Relaxed structures: HfGe3Si2N8

One point defect at a time was put into HfGe3Si2N8: Ge-on-Si antisite; Si-on-Ge antisite (6-fold site). The perfect cell has 28 atoms. Its lattice was held, and the atoms relaxed.

A neutral Ge-on-Si antisite in HfGe3Si2N8 (C2/m), 28-atom cell, relaxed in r2SCAN (VASP):
28
Lattice="0 -5.8116 0 1.6709 2.9058 4.7925 -10.0291 0 0.0013" pbc="T T T"
Hf -5.015 -2.906 0.001
Hf 0 0 0
Ge -1.679 -2.907 0.669
Ge -6.651 -0.009 0.671
N -0.822 -4.403 1.306
N -5.764 -4.332 1.341
N -8.37 -2.862 1.335
N -5.754 -1.482 1.349
N -0.759 -1.432 1.328
N -8.4 -0.057 1.324
N -3.401 -0.003 1.349
N -3.416 -2.903 1.356
Ge -6.667 -2.893 2.409
Si -4.179 -1.453 2.397
Si 0.835 -1.453 2.396
Ge -1.691 -0.013 2.385
Si -4.179 1.453 2.397
Ge 0.835 1.453 2.396
N -4.957 -2.903 3.445
N -2.605 -1.423 3.445
N -4.942 -0.002 3.438
N 0.042 -2.848 3.47
N -7.599 -1.473 3.466
N 0.012 -0.044 3.459
N -2.594 1.426 3.453
N -7.536 1.497 3.488
Ge -1.707 -2.897 4.123
Ge -6.679 0.001 4.125

A neutral Ge-on-Si antisite in HfGe3Si2N8 (C2/m), 28-atom cell, relaxed in PBEsol (VASP):
28
Lattice="0 -5.8138 0 1.6738 2.9069 4.7865 -10.0345 0 -0.0029" pbc="T T T"
Hf -5.017 -2.907 -0.001
Hf 0 0 0
Ge -1.68 -2.908 0.666
Ge -6.654 -0.01 0.665
N -0.822 -4.404 1.303
N -5.765 -4.336 1.334
N -8.374 -2.861 1.331
N -5.755 -1.481 1.343
N -0.757 -1.436 1.324
N -8.403 -0.06 1.314
N -3.405 -0.002 1.346
N -3.416 -2.905 1.35
Ge -6.67 -2.893 2.403
Si -4.18 -1.453 2.392
Si 0.837 -1.453 2.393
Ge -1.691 -0.014 2.381
Si -4.18 1.453 2.392
Ge 0.837 1.453 2.393
N -4.956 -2.904 3.437
N -2.606 -1.426 3.44
N -4.944 -0.002 3.434
N -2.596 1.429 3.45
N 0.042 -2.847 3.47
N -7.603 -1.471 3.46
N 0.014 -0.045 3.453
N -7.538 1.497 3.481
Ge -1.707 -2.897 4.119
Ge -6.68 0.002 4.118

A neutral Si-on-Ge antisite (6-fold site) in HfGe3Si2N8 (C2/m), 28-atom cell, relaxed in r2SCAN (VASP):
{"group": "C2/m", "cell": {"a": 10.151, "b": 5.812, "c": 10.029, "beta": 109.21}, "sites": [["Ge", "2d", 0, 0.5, 0.5], ["Ge", "4i", 0.1782, 0.5, 0.0596], ["Ge", "4i", 0.1792, 0, 0.5618], ["Hf", "4i", 0.2498, 0, 0.2487], ["N", "4i", 0.1062, 0, 0.8703], ["N", "4i", 0.1062, 0.5, 0.862], ["N", "4i", 0.11, 0, 0.363], ["N", "4i", 0.1103, 0.5, 0.3639], ["N", "8j", 0.1072, 0.2374, 0.122], ["N", "8j", 0.1098, 0.2541, 0.6298], ["Si", "2a", 0, 0, 0], ["Si", "8j", 0.0003, 0.2489, 0.2479]]}

A neutral Si-on-Ge antisite (6-fold site) in HfGe3Si2N8 (C2/m), 28-atom cell, relaxed in PBEsol (VASP):
{"group": "C2/m", "cell": {"a": 10.142, "b": 5.814, "c": 10.034, "beta": 109.29}, "sites": [["Ge", "2d", 0, 0.5, 0.5], ["Ge", "4i", 0.1785, 0.5, 0.0596], ["Ge", "4i", 0.1793, 0, 0.5619], ["Hf", "4i", 0.2498, 0, 0.2487], ["N", "4i", 0.106, 0, 0.8702], ["N", "4i", 0.1062, 0.5, 0.862], ["N", "4i", 0.1103, 0.5, 0.3637], ["N", "4i", 0.1106, 0, 0.3633], ["N", "8j", 0.1075, 0.2377, 0.1218], ["N", "8j", 0.1098, 0.2536, 0.6301], ["Si", "2a", 0, 0, 0], ["Si", "8j", 0.0005, 0.249, 0.2479]]}
